NbTaWP3 (Cm)

This crystal was built from NbMo2P3 (Amm2; itself made from MoP by substitution) by replacing Mo by Ta, then replacing 50% of the Ta by W in an ordered pattern.

VASP relaxed the cell in PBE, with PBE PAW potentials (P, Nb_sv, Ta_pv, W_sv), a 450 eV cutoff, Gaussian smearing of 0.1 eV. A copy was also relaxed with the machine-learned potential PET-OMAD-S.

Computing times, on virtual CPUs of a shared server
Method | k-points | One run
PBE (VASP) | 7×7×4 | not given
r2SCAN (GPAW) | 7×7×4 | 4.7 min on 8 CPUs
PET-OMAD-S | n/a | under 1 s on 1 CPU
One run is the wall time to compute the 12-atom cell from scratch, at fixed geometry with those k-points, plus any analysis of its bands, orbitals and charges, which differs between methods.

The density of states is a broadened average over interpolated bands, and can be 20% or more from the value at the Fermi level itself. The formation energy's elemental references include orthorhombic P.

Property | Method and value
Formation energy (eV/atom) | PBE gives −0.807, PET-OMAD-S gives −0.878
Volume per atom (Å³) | PBE gives 15.47, PET-OMAD-S gives 15.02
Bulk modulus (GPa) | PET-OMAD-S gives 204
Density of states within 0.4 eV of E_F (states/eV per atom) | PBE gives 0.33

It has no band gap in PBE, and the states at the Fermi level are mainly W d, Nb d and Ta d.

At 0 K, PET-OMAD-S finds no imaginary vibration in a supercell of 48 atoms. Its PBE energy of mixing from NbTa2P3 and NbW2P3 in the Amm2 structure is −8 meV/atom.

Monoclinic, Cm (No. 8), with a = 6.592 Å, b = 6.566 Å, c = 8.736 Å, β = 100.8°
P 4b (0.056, 0.252, 0.223), 4b (0.388, 0.253, 0.553), 4b (0.223, 0.250, 0.891)
Nb 2a (0.166, 0, 0.666), 2a (0.665, 0, 0.666)
Ta 2a (0.001, 0, 0.003), 2a (0.333, 0, 0.332)
W 2a (0.501, 0, 0.003), 2a (0.834, 0, 0.331)